Relaxed structures: In4SeS

Hydrostatic pressure was applied to In4SeS. The atoms and the lattice relaxed at each pressure.

In4SeS (R-3m), relaxed in r2SCAN:
{"group": "R-3m", "cell": {"a": 4.032, "c": 67.861}, "sites": [["In", "6c", 0, 0, 0.0984], ["In", "6c", 0, 0, 0.1822], ["In", "6c", 0, 0, 0.3174], ["In", "6c", 0, 0, 0.3981], ["S", "6c", 0, 0, 0.039], ["Se", "6c", 0, 0, 0.46]]}

In4SeS (R-3m), relaxed in HSE06:
{"group": "R-3m", "cell": {"a": 4.038, "c": 68.564}, "sites": [["In", "6c", 0, 0, 0.1022], ["In", "6c", 0, 0, 0.183], ["In", "6c", 0, 0, 0.3177], ["In", "6c", 0, 0, 0.4011], ["S", "6c", 0, 0, 0.4607], ["Se", "6c", 0, 0, 0.0397]]}

In4SeS (R-3m), at 1 GPa, relaxed in r2SCAN:
{"group": "R-3m", "cell": {"a": 3.972, "c": 67.719}, "sites": [["In", "6c", 0, 0, 0.0983], ["In", "6c", 0, 0, 0.1821], ["In", "6c", 0, 0, 0.3178], ["In", "6c", 0, 0, 0.3984], ["S", "6c", 0, 0, 0.0382], ["Se", "6c", 0, 0, 0.4597]]}

In4SeS (R-3m), at 1 GPa, relaxed in PBEsol:
{"group": "R-3m", "cell": {"a": 3.895, "c": 67.802}, "sites": [["In", "6c", 0, 0, 0.0982], ["In", "6c", 0, 0, 0.1822], ["In", "6c", 0, 0, 0.3177], ["In", "6c", 0, 0, 0.3984], ["S", "6c", 0, 0, 0.0386], ["Se", "6c", 0, 0, 0.459]]}

In4SeS (R-3m), at 1 GPa, relaxed in HSE06:
{"group": "R-3m", "cell": {"a": 3.959, "c": 68.612}, "sites": [["In", "6c", 0, 0, 0.102], ["In", "6c", 0, 0, 0.1823], ["In", "6c", 0, 0, 0.3178], ["In", "6c", 0, 0, 0.4012], ["S", "6c", 0, 0, 0.4621], ["Se", "6c", 0, 0, 0.0401]]}

In4SeS (R-3m), at 2 GPa, relaxed in r2SCAN:
{"group": "R-3m", "cell": {"a": 3.934, "c": 67.477}, "sites": [["In", "6c", 0, 0, 0.1015], ["In", "6c", 0, 0, 0.1822], ["In", "6c", 0, 0, 0.3179], ["In", "6c", 0, 0, 0.4018], ["S", "6c", 0, 0, 0.4617], ["Se", "6c", 0, 0, 0.0404]]}

In4SeS (R-3m), at 2 GPa, relaxed in PBEsol:
{"group": "R-3m", "cell": {"a": 3.856, "c": 67.586}, "sites": [["In", "6c", 0, 0, 0.0981], ["In", "6c", 0, 0, 0.1822], ["In", "6c", 0, 0, 0.3177], ["In", "6c", 0, 0, 0.3985], ["S", "6c", 0, 0, 0.0387], ["Se", "6c", 0, 0, 0.4588]]}

In4SeS (R-3m), at 2 GPa, relaxed in HSE06:
{"group": "R-3m", "cell": {"a": 3.919, "c": 68.33}, "sites": [["In", "6c", 0, 0, 0.0986], ["In", "6c", 0, 0, 0.1822], ["In", "6c", 0, 0, 0.3178], ["In", "6c", 0, 0, 0.3982], ["S", "6c", 0, 0, 0.038], ["Se", "6c", 0, 0, 0.4597]]}

In4SeS (R-3m), at 4 GPa, relaxed in r2SCAN:
{"group": "R-3m", "cell": {"a": 3.868, "c": 67.045}, "sites": [["In", "6c", 0, 0, 0.1012], ["In", "6c", 0, 0, 0.1821], ["In", "6c", 0, 0, 0.318], ["In", "6c", 0, 0, 0.4021], ["S", "6c", 0, 0, 0.4614], ["Se", "6c", 0, 0, 0.0408]]}

In4SeS (R-3m), at 4 GPa, relaxed in PBEsol:
{"group": "R-3m", "cell": {"a": 3.791, "c": 67.259}, "sites": [["In", "6c", 0, 0, 0.1013], ["In", "6c", 0, 0, 0.1822], ["In", "6c", 0, 0, 0.3179], ["In", "6c", 0, 0, 0.4022], ["S", "6c", 0, 0, 0.461], ["Se", "6c", 0, 0, 0.0415]]}

In4SeS (R-3m), at 4 GPa, relaxed in HSE06:
{"group": "R-3m", "cell": {"a": 3.85, "c": 67.922}, "sites": [["In", "6c", 0, 0, 0.1016], ["In", "6c", 0, 0, 0.1822], ["In", "6c", 0, 0, 0.3179], ["In", "6c", 0, 0, 0.4017], ["S", "6c", 0, 0, 0.4618], ["Se", "6c", 0, 0, 0.0407]]}
